Relaxed structures: C2H6ISb

In C2H6ISb, every Sb atom was replaced by N, P, As or Bi. Each began in the structure of C2H6ISb, and the atoms and the lattice relaxed within its symmetry.

C2H6ISb (Pbca), relaxed in HSE06+D3 (VASP):
{"group": "Pbca", "cell": {"a": 6.704, "b": 10.869, "c": 16.767}, "sites": [["C", "8c", 0.0376, 0.7246, 0.0805], ["C", "8c", 0.0575, 0.0764, 0.0981], ["H", "8c", 0.009, 0.6569, 0.034], ["H", "8c", 0.0184, 0, 0.873], ["H", "8c", 0.0481, 0.6509, 0.4117], ["H", "8c", 0.1019, 0.2398, 0.8955], ["H", "8c", 0.122, 0.0476, 0.0416], ["H", "8c", 0.1258, 0.6999, 0.5565], ["I", "8c", 0.001, 0.5822, 0.8351], ["Sb", "8c", 0.2096, 0.6426, 0.1751]]}

C2H6ISb (Pbca), relaxed in rVV10 (our DFT code):
{"group": "Pbca", "cell": {"a": 6.588, "b": 10.657, "c": 16.562}, "sites": [["C", "8c", 0.0397, 0.0736, 0.0991], ["C", "8c", 0.0425, 0.7268, 0.0785], ["H", "8c", 0.0134, 0.6507, 0.0355], ["H", "8c", 0.0329, 0.0052, 0.8699], ["H", "8c", 0.0733, 0.646, 0.4143], ["H", "8c", 0.1005, 0.2354, 0.898], ["H", "8c", 0.1131, 0.0424, 0.0433], ["H", "8c", 0.1295, 0.6984, 0.5493], ["I", "8c", 0.0037, 0.5887, 0.8337], ["Sb", "8c", 0.2268, 0.6531, 0.1783]]}

C2H6ISb (Pbca), relaxed in r2SCAN+D3(BJ) (our DFT code):
{"group": "Pbca", "cell": {"a": 6.682, "b": 10.737, "c": 16.304}, "sites": [["C", "8c", 0.0392, 0.7287, 0.0819], ["C", "8c", 0.0542, 0.0785, 0.0982], ["H", "8c", 0.0107, 0.6583, 0.0353], ["H", "8c", 0.0183, 0.001, 0.873], ["H", "8c", 0.0557, 0.6515, 0.4123], ["H", "8c", 0.1011, 0.2357, 0.8935], ["H", "8c", 0.1229, 0.0515, 0.0404], ["H", "8c", 0.125, 0.695, 0.5556], ["I", "8c", 0.0011, 0.0824, 0.6663], ["Sb", "8c", 0.2162, 0.648, 0.179]]}

C2H6ISb (Pbca), relaxed in r2SCAN+D3(BJ)-ATM (our DFT code):
{"group": "Pbca", "cell": {"a": 6.713, "b": 10.764, "c": 16.396}, "sites": [["C", "8c", 0.0394, 0.7277, 0.0823], ["C", "8c", 0.0557, 0.0782, 0.0983], ["H", "8c", 0.0138, 0.6582, 0.0353], ["H", "8c", 0.0204, 0.5009, 0.3726], ["H", "8c", 0.0504, 0.6525, 0.4137], ["H", "8c", 0.1016, 0.2388, 0.8934], ["H", "8c", 0.1234, 0.6948, 0.5572], ["H", "8c", 0.1247, 0.0487, 0.0415], ["I", "8c", 0.0014, 0.0825, 0.6667], ["Sb", "8c", 0.2156, 0.647, 0.1788]]}

C2H6ISb (Pbca), relaxed in optB88-vdW (CP2K):
{"group": "Pbca", "cell": {"a": 6.688, "b": 10.602, "c": 16.94}, "sites": [["C", "8c", 0.0401, 0.0677, 0.1019], ["C", "8c", 0.0562, 0.7246, 0.0712], ["H", "8c", 0.0239, 0.0118, 0.8653], ["H", "8c", 0.0321, 0.646, 0.0301], ["H", "8c", 0.0765, 0.638, 0.41], ["H", "8c", 0.0874, 0.2355, 0.9097], ["H", "8c", 0.1072, 0.0356, 0.0464], ["H", "8c", 0.1469, 0.7021, 0.5429], ["I", "8c", 0.0089, 0.5882, 0.8363], ["Sb", "8c", 0.224, 0.6544, 0.1743]]}

C2H6IN (Pbca), relaxed in rVV10 (our DFT code):
{"group": "Pbca", "cell": {"a": 5.861, "b": 11.541, "c": 13.971}, "sites": [["C", "8c", 0.0174, 0.1996, 0.3656], ["C", "8c", 0.1485, 0.1089, 0.1071], ["H", "8c", 0.0323, 0.0406, 0.1314], ["H", "8c", 0.0638, 0.1951, 0.4422], ["H", "8c", 0.0666, 0.1935, 0.1203], ["H", "8c", 0.0697, 0.7172, 0.6476], ["H", "8c", 0.1718, 0.1953, 0.3213], ["H", "8c", 0.1787, 0.1003, 0.0294], ["I", "8c", 0.0234, 0.5576, 0.8496], ["N", "8c", 0.142, 0.6081, 0.1653]]}

C2H6IN (Pbca), relaxed in r2SCAN+D3(BJ) (our DFT code):
{"group": "Pbca", "cell": {"a": 5.927, "b": 11.525, "c": 14.376}, "sites": [["C", "8c", 0.031, 0.2008, 0.3621], ["C", "8c", 0.1682, 0.1108, 0.1153], ["H", "8c", 0.0554, 0.7172, 0.6524], ["H", "8c", 0.0562, 0.0423, 0.1393], ["H", "8c", 0.0723, 0.1978, 0.4366], ["H", "8c", 0.0894, 0.1944, 0.1307], ["H", "8c", 0.1855, 0.1968, 0.321], ["H", "8c", 0.1915, 0.104, 0.0398], ["I", "8c", 0.0377, 0.5531, 0.8507], ["N", "8c", 0.1213, 0.6085, 0.1681]]}

C2H6IN (Pbca), relaxed in r2SCAN+D3(BJ)-ATM (our DFT code):
{"group": "Pbca", "cell": {"a": 5.954, "b": 11.565, "c": 14.513}, "sites": [["C", "8c", 0.0321, 0.1963, 0.3599], ["C", "8c", 0.1708, 0.1068, 0.1177], ["H", "8c", 0.0535, 0.7224, 0.656], ["H", "8c", 0.0601, 0.0379, 0.1409], ["H", "8c", 0.0713, 0.1949, 0.4339], ["H", "8c", 0.0922, 0.1897, 0.1345], ["H", "8c", 0.187, 0.1915, 0.32], ["H", "8c", 0.1926, 0.1018, 0.0428], ["I", "8c", 0.0394, 0.5571, 0.8516], ["N", "8c", 0.1187, 0.6036, 0.1693]]}

C2H6IN (Pbca), relaxed in optB88-vdW (CP2K):
{"group": "Pbca", "cell": {"a": 5.918, "b": 11.671, "c": 14.038}, "sites": [["C", "8c", 0.0155, 0.1975, 0.3652], ["C", "8c", 0.1489, 0.108, 0.1089], ["H", "8c", 0.034, 0.0404, 0.1336], ["H", "8c", 0.0583, 0.1923, 0.4418], ["H", "8c", 0.0679, 0.1918, 0.1223], ["H", "8c", 0.0696, 0.7198, 0.6484], ["H", "8c", 0.1698, 0.1925, 0.3217], ["H", "8c", 0.1796, 0.0996, 0.0315], ["I", "8c", 0.0239, 0.5595, 0.8516], ["N", "8c", 0.1434, 0.6078, 0.1673]]}

C2H6IP (Pbca), relaxed in rVV10 (our DFT code):
{"group": "Pbca", "cell": {"a": 6.408, "b": 11.08, "c": 14.981}, "sites": [["C", "8c", 0.004, 0.7138, 0.0988], ["C", "8c", 0.1142, 0.0856, 0.0923], ["H", "8c", 0.0093, 0.0181, 0.1215], ["H", "8c", 0.023, 0.1714, 0.4664], ["H", "8c", 0.0245, 0.1691, 0.0818], ["H", "8c", 0.083, 0.6989, 0.5893], ["H", "8c", 0.1449, 0.2299, 0.367], ["H", "8c", 0.1747, 0.0542, 0.0278], ["I", "8c", 0.0252, 0.576, 0.8369], ["P", "8c", 0.174, 0.622, 0.1724]]}

C2H6IP (Pbca), relaxed in r2SCAN+D3(BJ) (our DFT code):
{"group": "Pbca", "cell": {"a": 6.442, "b": 11.19, "c": 14.99}, "sites": [["C", "8c", 0.0025, 0.7121, 0.101], ["C", "8c", 0.1195, 0.0879, 0.0935], ["H", "8c", 0.0139, 0.0225, 0.1225], ["H", "8c", 0.0239, 0.1719, 0.4643], ["H", "8c", 0.0335, 0.171, 0.0836], ["H", "8c", 0.0801, 0.7017, 0.5927], ["H", "8c", 0.1445, 0.2269, 0.3649], ["H", "8c", 0.1775, 0.0568, 0.0293], ["I", "8c", 0.0213, 0.5722, 0.8373], ["P", "8c", 0.1705, 0.621, 0.1726]]}

C2H6IP (Pbca), relaxed in r2SCAN+D3(BJ)-ATM (our DFT code):
{"group": "Pbca", "cell": {"a": 6.464, "b": 11.239, "c": 15.05}, "sites": [["C", "8c", 0.0022, 0.712, 0.1015], ["C", "8c", 0.1209, 0.0886, 0.0938], ["H", "8c", 0.0158, 0.0232, 0.1224], ["H", "8c", 0.0239, 0.1724, 0.4636], ["H", "8c", 0.035, 0.1714, 0.0844], ["H", "8c", 0.0793, 0.702, 0.5937], ["H", "8c", 0.1446, 0.2264, 0.3646], ["H", "8c", 0.1785, 0.0581, 0.0297], ["I", "8c", 0.0214, 0.5714, 0.8379], ["P", "8c", 0.1696, 0.621, 0.1726]]}

C2H6IP (Pbca), relaxed in optB88-vdW (CP2K):
{"group": "Pbca", "cell": {"a": 6.469, "b": 11.212, "c": 15.099}, "sites": [["C", "8c", 0.0064, 0.7123, 0.0989], ["C", "8c", 0.1182, 0.0849, 0.0917], ["H", "8c", 0.0141, 0.0176, 0.1205], ["H", "8c", 0.021, 0.1709, 0.4661], ["H", "8c", 0.0283, 0.1673, 0.0811], ["H", "8c", 0.0854, 0.7013, 0.5897], ["H", "8c", 0.1414, 0.2284, 0.3672], ["H", "8c", 0.1787, 0.054, 0.0276], ["I", "8c", 0.027, 0.5756, 0.8394], ["P", "8c", 0.1735, 0.6207, 0.1717]]}

C2H6IAs (Pbca), relaxed in rVV10 (our DFT code):
{"group": "Pbca", "cell": {"a": 6.574, "b": 10.696, "c": 15.661}, "sites": [["As", "8c", 0.1928, 0.6307, 0.1748], ["C", "8c", 0.0218, 0.7179, 0.0878], ["C", "8c", 0.0897, 0.076, 0.094], ["H", "8c", 0.0001, 0.159, 0.0774], ["H", "8c", 0.0002, 0.6588, 0.0314], ["H", "8c", 0.0082, 0.5075, 0.3743], ["H", "8c", 0.1033, 0.6965, 0.5702], ["H", "8c", 0.1248, 0.2425, 0.3834], ["H", "8c", 0.1579, 0.0367, 0.0361], ["I", "8c", 0.0163, 0.5849, 0.8313]]}

C2H6IAs (Pbca), relaxed in r2SCAN+D3(BJ) (our DFT code):
{"group": "Pbca", "cell": {"a": 6.617, "b": 10.938, "c": 15.375}, "sites": [["As", "8c", 0.1852, 0.6294, 0.1758], ["C", "8c", 0.0186, 0.7203, 0.0925], ["C", "8c", 0.1011, 0.0824, 0.0939], ["H", "8c", 0.005, 0.1679, 0.4668], ["H", "8c", 0.0066, 0.0125, 0.1235], ["H", "8c", 0.01, 0.1637, 0.0817], ["H", "8c", 0.1004, 0.6956, 0.5778], ["H", "8c", 0.125, 0.243, 0.3771], ["H", "8c", 0.1658, 0.0501, 0.033], ["I", "8c", 0.0161, 0.5758, 0.8343]]}

C2H6IAs (Pbca), relaxed in r2SCAN+D3(BJ)-ATM (our DFT code):
{"group": "Pbca", "cell": {"a": 6.649, "b": 10.972, "c": 15.429}, "sites": [["As", "8c", 0.1843, 0.6291, 0.1756], ["C", "8c", 0.0187, 0.72, 0.0927], ["C", "8c", 0.1031, 0.0824, 0.0939], ["H", "8c", 0.0049, 0.1679, 0.4664], ["H", "8c", 0.0087, 0.0128, 0.1234], ["H", "8c", 0.0128, 0.1635, 0.0817], ["H", "8c", 0.1003, 0.6962, 0.5781], ["H", "8c", 0.1242, 0.2428, 0.377], ["H", "8c", 0.1675, 0.0501, 0.0332], ["I", "8c", 0.0163, 0.5754, 0.8342]]}

C2H6IAs (Pbca), relaxed in optB88-vdW (CP2K):
{"group": "Pbca", "cell": {"a": 6.642, "b": 10.784, "c": 15.778}, "sites": [["As", "8c", 0.1906, 0.6297, 0.1738], ["C", "8c", 0.0246, 0.7165, 0.0862], ["C", "8c", 0.0939, 0.0744, 0.0937], ["H", "8c", 0.0001, 0.5043, 0.375], ["H", "8c", 0.0016, 0.1561, 0.0785], ["H", "8c", 0.0022, 0.657, 0.0306], ["H", "8c", 0.1082, 0.6996, 0.5681], ["H", "8c", 0.1205, 0.243, 0.3858], ["H", "8c", 0.1616, 0.0376, 0.0354], ["I", "8c", 0.0188, 0.5837, 0.833]]}

C2H6IBi (Pbca), relaxed in HSE06+D3 (VASP):
{"group": "Pbca", "cell": {"a": 6.731, "b": 10.623, "c": 17.603}, "sites": [["Bi", "8c", 0.2335, 0.6585, 0.1722], ["C", "8c", 0.0287, 0.0701, 0.1004], ["C", "8c", 0.06, 0.723, 0.0701], ["H", "8c", 0.032, 0.6416, 0.0341], ["H", "8c", 0.0393, 0.0064, 0.8679], ["H", "8c", 0.0791, 0.2338, 0.912], ["H", "8c", 0.0815, 0.6416, 0.4131], ["H", "8c", 0.098, 0.0355, 0.0486], ["H", "8c", 0.1513, 0.7087, 0.5401], ["I", "8c", 0.0027, 0.0908, 0.6656]]}

C2H6IBi (Pbca), relaxed in rVV10 (our DFT code):
{"group": "Pbca", "cell": {"a": 6.648, "b": 10.659, "c": 16.99}, "sites": [["Bi", "8c", 0.2333, 0.6579, 0.1783], ["C", "8c", 0.0283, 0.0647, 0.0999], ["C", "8c", 0.0478, 0.7246, 0.0717], ["H", "8c", 0.0204, 0.6428, 0.0342], ["H", "8c", 0.0346, 0.0153, 0.8681], ["H", "8c", 0.089, 0.6335, 0.4134], ["H", "8c", 0.0937, 0.2339, 0.908], ["H", "8c", 0.1041, 0.0345, 0.046], ["H", "8c", 0.1385, 0.7055, 0.5406], ["I", "8c", 0.0113, 0.5947, 0.8329]]}

C2H6IBi (Pbca), relaxed in r2SCAN+D3(BJ) (our DFT code):
{"group": "Pbca", "cell": {"a": 6.708, "b": 10.597, "c": 16.932}, "sites": [["Bi", "8c", 0.2374, 0.6621, 0.1783], ["C", "8c", 0.0277, 0.0708, 0.1019], ["C", "8c", 0.0579, 0.7279, 0.0729], ["H", "8c", 0.0254, 0.0132, 0.8679], ["H", "8c", 0.0299, 0.6463, 0.0356], ["H", "8c", 0.0814, 0.2299, 0.9075], ["H", "8c", 0.0943, 0.6369, 0.4068], ["H", "8c", 0.0964, 0.0469, 0.0458], ["H", "8c", 0.1475, 0.7029, 0.5417], ["I", "8c", 0.0007, 0.5884, 0.8333]]}

C2H6IBi (Pbca), relaxed in r2SCAN+D3(BJ)-ATM (our DFT code):
{"group": "Pbca", "cell": {"a": 6.743, "b": 10.594, "c": 17.045}, "sites": [["Bi", "8c", 0.2376, 0.6634, 0.1778], ["C", "8c", 0.027, 0.0715, 0.1029], ["C", "8c", 0.0612, 0.7288, 0.0724], ["H", "8c", 0.0258, 0.012, 0.8665], ["H", "8c", 0.0356, 0.6472, 0.035], ["H", "8c", 0.0787, 0.2301, 0.9086], ["H", "8c", 0.094, 0.6378, 0.4058], ["H", "8c", 0.0942, 0.0467, 0.0471], ["H", "8c", 0.15, 0.7011, 0.5419], ["I", "8c", 0.0002, 0.5869, 0.8331]]}

C2H6IBi (Pbca), relaxed in optB88-vdW (CP2K):
{"group": "Pbca", "cell": {"a": 6.798, "b": 10.562, "c": 17.388}, "sites": [["Bi", "8c", 0.2336, 0.6638, 0.1735], ["C", "8c", 0.0251, 0.0616, 0.1047], ["C", "8c", 0.0708, 0.7261, 0.0635], ["H", "8c", 0.0259, 0.0194, 0.8613], ["H", "8c", 0.0518, 0.6422, 0.027], ["H", "8c", 0.0722, 0.2323, 0.9215], ["H", "8c", 0.0897, 0.0305, 0.0502], ["H", "8c", 0.0966, 0.6276, 0.4057], ["H", "8c", 0.1632, 0.7036, 0.5343], ["I", "8c", 0.0153, 0.5892, 0.8359]]}

C2H6IAs (Pbca), held on the lattice of C2H6ISb, relaxed in HSE06+D3 (VASP):
{"group": "Pbca", "cell": {"a": 6.695, "b": 10.881, "c": 16.766}, "sites": [["As", "8c", 0.1794, 0.6309, 0.1659], ["C", "8c", 0.0198, 0.7171, 0.0856], ["C", "8c", 0.1055, 0.0792, 0.0941], ["H", "8c", 0.0012, 0.6622, 0.0318], ["H", "8c", 0.0081, 0.0147, 0.125], ["H", "8c", 0.0207, 0.162, 0.0796], ["H", "8c", 0.1003, 0.6984, 0.5715], ["H", "8c", 0.125, 0.2405, 0.3889], ["H", "8c", 0.1648, 0.0392, 0.0395], ["I", "8c", 0.0218, 0.573, 0.8361]]}

C2H6IAs (Pbca), held on the lattice of C2H6ISb, relaxed in rVV10 (our DFT code):
{"group": "Pbca", "cell": {"a": 6.595, "b": 10.655, "c": 16.551}, "sites": [["As", "8c", 0.1925, 0.627, 0.1703], ["C", "8c", 0.0194, 0.7097, 0.0867], ["C", "8c", 0.092, 0.0703, 0.0937], ["H", "8c", 0.002, 0.6492, 0.0336], ["H", "8c", 0.0091, 0.1544, 0.0743], ["H", "8c", 0.0117, 0.5062, 0.3751], ["H", "8c", 0.0964, 0.703, 0.5696], ["H", "8c", 0.1286, 0.2321, 0.3869], ["H", "8c", 0.1607, 0.025, 0.0409], ["I", "8c", 0.0151, 0.5902, 0.829]]}

C2H6IAs (Pbca), held on the lattice of C2H6ISb, relaxed in r2SCAN+D3(BJ) (our DFT code):
{"group": "Pbca", "cell": {"a": 6.676, "b": 10.74, "c": 16.313}, "sites": [["As", "8c", 0.1886, 0.6273, 0.1714], ["C", "8c", 0.0244, 0.7141, 0.0895], ["C", "8c", 0.0999, 0.0745, 0.0952], ["H", "8c", 0.0007, 0.0088, 0.1257], ["H", "8c", 0.0042, 0.6573, 0.0349], ["H", "8c", 0.0156, 0.1577, 0.0787], ["H", "8c", 0.1044, 0.7007, 0.5738], ["H", "8c", 0.1197, 0.238, 0.3836], ["H", "8c", 0.1646, 0.0335, 0.0402], ["I", "8c", 0.0145, 0.5813, 0.8313]]}

C2H6IAs (Pbca), held on the lattice of C2H6ISb, relaxed in r2SCAN+D3(BJ)-ATM (our DFT code):
{"group": "Pbca", "cell": {"a": 6.708, "b": 10.775, "c": 16.397}, "sites": [["As", "8c", 0.1883, 0.6288, 0.1714], ["C", "8c", 0.0256, 0.7153, 0.0896], ["C", "8c", 0.1006, 0.076, 0.0959], ["H", "8c", 0.0026, 0.0103, 0.1265], ["H", "8c", 0.0048, 0.6583, 0.0355], ["H", "8c", 0.016, 0.159, 0.0798], ["H", "8c", 0.106, 0.7002, 0.5737], ["H", "8c", 0.1176, 0.2399, 0.3837], ["H", "8c", 0.1644, 0.0355, 0.041], ["I", "8c", 0.0138, 0.5791, 0.831]]}

C2H6IAs (Pbca), held on the lattice of C2H6ISb, relaxed in optB88-vdW (CP2K):
{"group": "Pbca", "cell": {"a": 6.692, "b": 10.597, "c": 16.922}, "sites": [["As", "8c", 0.1933, 0.6312, 0.1674], ["C", "8c", 0.0373, 0.711, 0.0794], ["C", "8c", 0.0874, 0.067, 0.0974], ["H", "8c", 0.0033, 0.6491, 0.4198], ["H", "8c", 0.0054, 0, 0.8694], ["H", "8c", 0.0182, 0.6445, 0.0301], ["H", "8c", 0.1084, 0.2425, 0.3982], ["H", "8c", 0.124, 0.7067, 0.5595], ["H", "8c", 0.1507, 0.0228, 0.0444], ["I", "8c", 0.0194, 0.5853, 0.8311]]}
